Relaxed structures: TaSiC2

Biaxial strain was applied to TaSiC2 in the (0001) plane. Positive strain is tensile. Indices refer to the conventional cell of the ordered crystal (P3m1). The atoms and the rest of the lattice relaxed, so that the only stress is the imposed one.

TaSiC2 (P3m1), relaxed in r2SCAN (VASP):
{"group": "P3m1", "cell": {"a": 3.222, "c": 27.328}, "sites": [["C", "1a", 0, 0, 0.2753], ["C", "1a", 0, 0, 0.4774], ["C", "1a", 0, 0, 0.6767], ["C", "1a", 0, 0, 0.875], ["C", "1b", "1/3", "2/3", 0.0753], ["C", "1b", "1/3", "2/3", 0.3653], ["C", "1b", "1/3", "2/3", 0.7665], ["C", "1c", "2/3", "1/3", 0.1843], ["C", "1c", "2/3", "1/3", 0.5668], ["C", "1c", "2/3", "1/3", 0.9866], ["Si", "1a", 0, 0, 0.2043], ["Si", "1b", "1/3", "2/3", 0.0037], ["Si", "1b", "1/3", "2/3", 0.2963], ["Si", "1b", "1/3", "2/3", 0.6965], ["Si", "1c", "2/3", "1/3", 0.4951], ["Ta", "1a", 0, 0, 0.3971], ["Ta", "1a", 0, 0, 0.5974], ["Ta", "1a", 0, 0, 0.7994], ["Ta", "1c", "2/3", "1/3", 0.1055], ["Ta", "1c", "2/3", "1/3", 0.9056]]}

TaSiC2 (P3m1), relaxed in PBEsol (VASP):
{"group": "P3m1", "cell": {"a": 3.209, "c": 27.31}, "sites": [["C", "1a", 0, 0, 0.2753], ["C", "1a", 0, 0, 0.477], ["C", "1a", 0, 0, 0.6765], ["C", "1a", 0, 0, 0.8749], ["C", "1b", "1/3", "2/3", 0.0752], ["C", "1b", "1/3", "2/3", 0.3653], ["C", "1b", "1/3", "2/3", 0.7666], ["C", "1c", "2/3", "1/3", 0.1842], ["C", "1c", "2/3", "1/3", 0.5667], ["C", "1c", "2/3", "1/3", 0.9865], ["Si", "1a", 0, 0, 0.2042], ["Si", "1b", "1/3", "2/3", 0.0034], ["Si", "1b", "1/3", "2/3", 0.2961], ["Si", "1b", "1/3", "2/3", 0.6965], ["Si", "1c", "2/3", "1/3", 0.4951], ["Ta", "1a", 0, 0, 0.3973], ["Ta", "1a", 0, 0, 0.5977], ["Ta", "1a", 0, 0, 0.7996], ["Ta", "1c", "2/3", "1/3", 0.1058], ["Ta", "1c", "2/3", "1/3", 0.9062]]}

TaSiC2 (P3m1), -1.6% biaxial strain in the (0001) plane, relaxed in r2SCAN (VASP):
{"group": "P3m1", "cell": {"a": 3.171, "c": 27.609}, "sites": [["C", "1a", 0, 0, 0.2752], ["C", "1a", 0, 0, 0.477], ["C", "1a", 0, 0, 0.6764], ["C", "1a", 0, 0, 0.8744], ["C", "1b", "1/3", "2/3", 0.0751], ["C", "1b", "1/3", "2/3", 0.3645], ["C", "1b", "1/3", "2/3", 0.7657], ["C", "1c", "2/3", "1/3", 0.1847], ["C", "1c", "2/3", "1/3", 0.566], ["C", "1c", "2/3", "1/3", 0.9867], ["Si", "1a", 0, 0, 0.2049], ["Si", "1b", "1/3", "2/3", 0.004], ["Si", "1b", "1/3", "2/3", 0.2962], ["Si", "1b", "1/3", "2/3", 0.6964], ["Si", "1c", "2/3", "1/3", 0.4949], ["Ta", "1a", 0, 0, 0.3974], ["Ta", "1a", 0, 0, 0.5978], ["Ta", "1a", 0, 0, 0.7997], ["Ta", "1c", "2/3", "1/3", 0.1065], ["Ta", "1c", "2/3", "1/3", 0.9065]]}

TaSiC2 (P3m1), -1.6% biaxial strain in the (0001) plane, relaxed in PBEsol (VASP):
{"group": "P3m1", "cell": {"a": 3.157, "c": 27.61}, "sites": [["C", "1a", 0, 0, 0.2751], ["C", "1a", 0, 0, 0.4766], ["C", "1a", 0, 0, 0.6762], ["C", "1a", 0, 0, 0.8743], ["C", "1b", "1/3", "2/3", 0.0749], ["C", "1b", "1/3", "2/3", 0.3645], ["C", "1b", "1/3", "2/3", 0.7657], ["C", "1c", "2/3", "1/3", 0.1845], ["C", "1c", "2/3", "1/3", 0.5659], ["C", "1c", "2/3", "1/3", 0.9865], ["Si", "1a", 0, 0, 0.2048], ["Si", "1b", "1/3", "2/3", 0.0038], ["Si", "1b", "1/3", "2/3", 0.296], ["Si", "1b", "1/3", "2/3", 0.6964], ["Si", "1c", "2/3", "1/3", 0.495], ["Ta", "1a", 0, 0, 0.3977], ["Ta", "1a", 0, 0, 0.5982], ["Ta", "1a", 0, 0, 0.7999], ["Ta", "1c", "2/3", "1/3", 0.1069], ["Ta", "1c", "2/3", "1/3", 0.907]]}

TaSiC2 (P3m1), -0.8% biaxial strain in the (0001) plane, relaxed in r2SCAN (VASP):
{"group": "P3m1", "cell": {"a": 3.197, "c": 27.47}, "sites": [["C", "1a", 0, 0, 0.2752], ["C", "1a", 0, 0, 0.4772], ["C", "1a", 0, 0, 0.6765], ["C", "1a", 0, 0, 0.8747], ["C", "1b", "1/3", "2/3", 0.0752], ["C", "1b", "1/3", "2/3", 0.3649], ["C", "1b", "1/3", "2/3", 0.7661], ["C", "1c", "2/3", "1/3", 0.1845], ["C", "1c", "2/3", "1/3", 0.5664], ["C", "1c", "2/3", "1/3", 0.9866], ["Si", "1a", 0, 0, 0.2046], ["Si", "1b", "1/3", "2/3", 0.0038], ["Si", "1b", "1/3", "2/3", 0.2963], ["Si", "1b", "1/3", "2/3", 0.6964], ["Si", "1c", "2/3", "1/3", 0.495], ["Ta", "1a", 0, 0, 0.3972], ["Ta", "1a", 0, 0, 0.5976], ["Ta", "1a", 0, 0, 0.7995], ["Ta", "1c", "2/3", "1/3", 0.106], ["Ta", "1c", "2/3", "1/3", 0.9061]]}

TaSiC2 (P3m1), -0.8% biaxial strain in the (0001) plane, relaxed in PBEsol (VASP):
{"group": "P3m1", "cell": {"a": 3.183, "c": 27.462}, "sites": [["C", "1a", 0, 0, 0.2752], ["C", "1a", 0, 0, 0.4768], ["C", "1a", 0, 0, 0.6763], ["C", "1a", 0, 0, 0.8746], ["C", "1b", "1/3", "2/3", 0.0751], ["C", "1b", "1/3", "2/3", 0.3649], ["C", "1b", "1/3", "2/3", 0.7661], ["C", "1c", "2/3", "1/3", 0.1844], ["C", "1c", "2/3", "1/3", 0.5663], ["C", "1c", "2/3", "1/3", 0.9865], ["Si", "1a", 0, 0, 0.2045], ["Si", "1b", "1/3", "2/3", 0.0036], ["Si", "1b", "1/3", "2/3", 0.2961], ["Si", "1b", "1/3", "2/3", 0.6965], ["Si", "1c", "2/3", "1/3", 0.495], ["Ta", "1a", 0, 0, 0.3975], ["Ta", "1a", 0, 0, 0.5979], ["Ta", "1a", 0, 0, 0.7998], ["Ta", "1c", "2/3", "1/3", 0.1063], ["Ta", "1c", "2/3", "1/3", 0.9066]]}

TaSiC2 (P3m1), +0.8% biaxial strain in the (0001) plane, relaxed in r2SCAN (VASP):
{"group": "P3m1", "cell": {"a": 3.248, "c": 27.182}, "sites": [["C", "1a", 0, 0, 0.2753], ["C", "1a", 0, 0, 0.4776], ["C", "1a", 0, 0, 0.6768], ["C", "1a", 0, 0, 0.8753], ["C", "1b", "1/3", "2/3", 0.0754], ["C", "1b", "1/3", "2/3", 0.3657], ["C", "1b", "1/3", "2/3", 0.7669], ["C", "1c", "2/3", "1/3", 0.1841], ["C", "1c", "2/3", "1/3", 0.5672], ["C", "1c", "2/3", "1/3", 0.9865], ["Si", "1a", 0, 0, 0.204], ["Si", "1b", "1/3", "2/3", 0.0035], ["Si", "1b", "1/3", "2/3", 0.2964], ["Si", "1b", "1/3", "2/3", 0.6965], ["Si", "1c", "2/3", "1/3", 0.4952], ["Ta", "1a", 0, 0, 0.3969], ["Ta", "1a", 0, 0, 0.5971], ["Ta", "1a", 0, 0, 0.7992], ["Ta", "1c", "2/3", "1/3", 0.1049], ["Ta", "1c", "2/3", "1/3", 0.9052]]}

TaSiC2 (P3m1), +0.8% biaxial strain in the (0001) plane, relaxed in PBEsol (VASP):
{"group": "P3m1", "cell": {"a": 3.234, "c": 27.154}, "sites": [["C", "1a", 0, 0, 0.2753], ["C", "1a", 0, 0, 0.4773], ["C", "1a", 0, 0, 0.6767], ["C", "1a", 0, 0, 0.8753], ["C", "1b", "1/3", "2/3", 0.0753], ["C", "1b", "1/3", "2/3", 0.3657], ["C", "1b", "1/3", "2/3", 0.767], ["C", "1c", "2/3", "1/3", 0.1839], ["C", "1c", "2/3", "1/3", 0.5671], ["C", "1c", "2/3", "1/3", 0.9865], ["Si", "1a", 0, 0, 0.2039], ["Si", "1b", "1/3", "2/3", 0.0032], ["Si", "1b", "1/3", "2/3", 0.2961], ["Si", "1b", "1/3", "2/3", 0.6966], ["Si", "1c", "2/3", "1/3", 0.4952], ["Ta", "1a", 0, 0, 0.3971], ["Ta", "1a", 0, 0, 0.5975], ["Ta", "1a", 0, 0, 0.7994], ["Ta", "1c", "2/3", "1/3", 0.1052], ["Ta", "1c", "2/3", "1/3", 0.9057]]}

TaSiC2 (P3m1), +1.6% biaxial strain in the (0001) plane, relaxed in r2SCAN (VASP):
{"group": "P3m1", "cell": {"a": 3.274, "c": 27.031}, "sites": [["C", "1a", 0, 0, 0.2754], ["C", "1a", 0, 0, 0.4778], ["C", "1a", 0, 0, 0.677], ["C", "1a", 0, 0, 0.8756], ["C", "1b", "1/3", "2/3", 0.0755], ["C", "1b", "1/3", "2/3", 0.3661], ["C", "1b", "1/3", "2/3", 0.7673], ["C", "1c", "2/3", "1/3", 0.1838], ["C", "1c", "2/3", "1/3", 0.5676], ["C", "1c", "2/3", "1/3", 0.9865], ["Si", "1a", 0, 0, 0.2037], ["Si", "1b", "1/3", "2/3", 0.0034], ["Si", "1b", "1/3", "2/3", 0.2965], ["Si", "1b", "1/3", "2/3", 0.6966], ["Si", "1c", "2/3", "1/3", 0.4953], ["Ta", "1a", 0, 0, 0.3968], ["Ta", "1a", 0, 0, 0.5969], ["Ta", "1a", 0, 0, 0.7991], ["Ta", "1c", "2/3", "1/3", 0.1044], ["Ta", "1c", "2/3", "1/3", 0.9048]]}

TaSiC2 (P3m1), +1.6% biaxial strain in the (0001) plane, relaxed in PBEsol (VASP):
{"group": "P3m1", "cell": {"a": 3.26, "c": 26.993}, "sites": [["C", "1a", 0, 0, 0.2754], ["C", "1a", 0, 0, 0.4775], ["C", "1a", 0, 0, 0.6769], ["C", "1a", 0, 0, 0.8756], ["C", "1b", "1/3", "2/3", 0.0754], ["C", "1b", "1/3", "2/3", 0.3661], ["C", "1b", "1/3", "2/3", 0.7675], ["C", "1c", "2/3", "1/3", 0.1837], ["C", "1c", "2/3", "1/3", 0.5676], ["C", "1c", "2/3", "1/3", 0.9865], ["Si", "1a", 0, 0, 0.2035], ["Si", "1b", "1/3", "2/3", 0.003], ["Si", "1b", "1/3", "2/3", 0.2962], ["Si", "1b", "1/3", "2/3", 0.6966], ["Si", "1c", "2/3", "1/3", 0.4952], ["Ta", "1a", 0, 0, 0.397], ["Ta", "1a", 0, 0, 0.5972], ["Ta", "1a", 0, 0, 0.7993], ["Ta", "1c", "2/3", "1/3", 0.1046], ["Ta", "1c", "2/3", "1/3", 0.9053]]}

TaSiC2 (P3m1), +1.6% biaxial strain in the (0001) plane, other dimensions held, relaxed in r2SCAN (VASP):
{"group": "P3m1", "cell": {"a": 3.274, "c": 27.328}, "sites": [["C", "1a", 0, 0, 0.2753], ["C", "1a", 0, 0, 0.4775], ["C", "1a", 0, 0, 0.6768], ["C", "1a", 0, 0, 0.8754], ["C", "1b", "1/3", "2/3", 0.0755], ["C", "1b", "1/3", "2/3", 0.3659], ["C", "1b", "1/3", "2/3", 0.7673], ["C", "1c", "2/3", "1/3", 0.1838], ["C", "1c", "2/3", "1/3", 0.5675], ["C", "1c", "2/3", "1/3", 0.9861], ["Si", "1a", 0, 0, 0.204], ["Si", "1b", "1/3", "2/3", 0.0035], ["Si", "1b", "1/3", "2/3", 0.2966], ["Si", "1b", "1/3", "2/3", 0.6968], ["Si", "1c", "2/3", "1/3", 0.4954], ["Ta", "1a", 0, 0, 0.3968], ["Ta", "1a", 0, 0, 0.5971], ["Ta", "1a", 0, 0, 0.7993], ["Ta", "1c", "2/3", "1/3", 0.1047], ["Ta", "1c", "2/3", "1/3", 0.9048]]}

TaSiC2 (P3m1), +1.6% biaxial strain in the (0001) plane, other dimensions held, relaxed in PBEsol (VASP):
{"group": "P3m1", "cell": {"a": 3.26, "c": 27.31}, "sites": [["C", "1a", 0, 0, 0.2753], ["C", "1a", 0, 0, 0.4771], ["C", "1a", 0, 0, 0.6767], ["C", "1a", 0, 0, 0.8753], ["C", "1b", "1/3", "2/3", 0.0754], ["C", "1b", "1/3", "2/3", 0.3659], ["C", "1b", "1/3", "2/3", 0.7674], ["C", "1c", "2/3", "1/3", 0.1836], ["C", "1c", "2/3", "1/3", 0.5675], ["C", "1c", "2/3", "1/3", 0.9861], ["Si", "1a", 0, 0, 0.2038], ["Si", "1b", "1/3", "2/3", 0.0031], ["Si", "1b", "1/3", "2/3", 0.2963], ["Si", "1b", "1/3", "2/3", 0.6968], ["Si", "1c", "2/3", "1/3", 0.4953], ["Ta", "1a", 0, 0, 0.397], ["Ta", "1a", 0, 0, 0.5975], ["Ta", "1a", 0, 0, 0.7995], ["Ta", "1c", "2/3", "1/3", 0.1049], ["Ta", "1c", "2/3", "1/3", 0.9052]]}
